Relaxed structures: TiAg

Hydrostatic pressure was applied to TiAg. The atoms and the lattice relaxed at each pressure.

TiAg (P4/nmm), at 1.5 GPa, relaxed in PBEsol (VASP):
{"group": "P4/nmm", "origin": 2, "cell": {"a": 2.86, "c": 8.009}, "sites": [["Ag", "2c", 0.25, 0.25, 0.3732], ["Ti", "2c", 0.25, 0.25, 0.883]]}

TiAg (P4/nmm), at 3 GPa, relaxed in PBEsol (VASP):
{"group": "P4/nmm", "origin": 2, "cell": {"a": 2.849, "c": 7.98}, "sites": [["Ag", "2c", 0.25, 0.25, 0.3733], ["Ti", "2c", 0.25, 0.25, 0.8828]]}

TiAg (P4/nmm), at 6 GPa, relaxed in PBEsol (VASP):
{"group": "P4/nmm", "origin": 2, "cell": {"a": 2.828, "c": 7.929}, "sites": [["Ag", "2c", 0.25, 0.25, 0.3734], ["Ti", "2c", 0.25, 0.25, 0.8825]]}
